Trigonal RbTaN2 from first principles

This crystal was built from NaTaN2 (R-3m) by replacing Na by Rb.

VASP relaxed the cell in r2SCAN, with PBE PAW potentials (N, Rb_sv, Ta_pv), a 520 eV cutoff, Gaussian smearing of 0.02 eV. That geometry also served for the hybrid PBE0@PBE (GPAW). A copy was also relaxed with PBEsol (Quantum ESPRESSO) and the machine-learned potential SevenNet-0.

Computing times, on virtual CPUs of a shared Intel Xeon server
Method | k-points | One run
r2SCAN (VASP) | 11×11×11 | not given
r2SCAN (GPAW) | 11×11×11 | 10 min on 8 CPUs
PBEsol (Quantum ESPRESSO) | 11×11×11 | not given
rSCAN (VASP) | 11×11×11 | not given
PBE0@PBE (GPAW) | 6×6×6 | 27 min on 2 CPUs
SevenNet-0 | n/a | under 1 s on 1 CPU
One run is the wall time to compute the 4-atom cell from scratch, at fixed geometry with those k-points, plus any analysis of its bands, orbitals and charges, which differs between methods.

A machine-learned potential finds that this structure, once disturbed, distorts and gains at least 11 meV per atom.

The crystal is trigonal, R-3m (No. 166, hexagonal axes), with a = 3.185 Å, c = 19.973 Å. Its sites are N 6c (0, 0, 0.2799); Rb 3b (0, 0, 1/2); Ta 3a (0, 0, 0). Ta has 6 N at 2.13 Å.

At 0 K, PBEsol finds it unstable, with imaginary vibration at the zone centre (down to 61i cm⁻¹).

Property | Method and value
Band gap (eV) | r2SCAN gives 1.32, PBE0@PBE gives 2.64, PBEsol gives 0.92
Formation energy (eV/atom) | r2SCAN gives −0.942, PBEsol gives −0.858, SevenNet-0 gives −0.750
Volume per atom (Å³) | r2SCAN gives 14.62, PBEsol gives 14.24, SevenNet-0 gives 14.96
Bulk modulus (GPa) | SevenNet-0 gives 139
Harmonic-mean electron mass (m_e) | r2SCAN gives 0.471, PBEsol gives 0.427
Harmonic-mean hole mass (m_e) | r2SCAN gives 0.36, PBEsol gives 0.34
Highest TO phonon at Γ (cm⁻¹) | PBEsol gives 651, SevenNet-0 gives 574

In r2SCAN the gap is indirect; the valence edge is mainly N p; the conduction edge is mainly Ta d.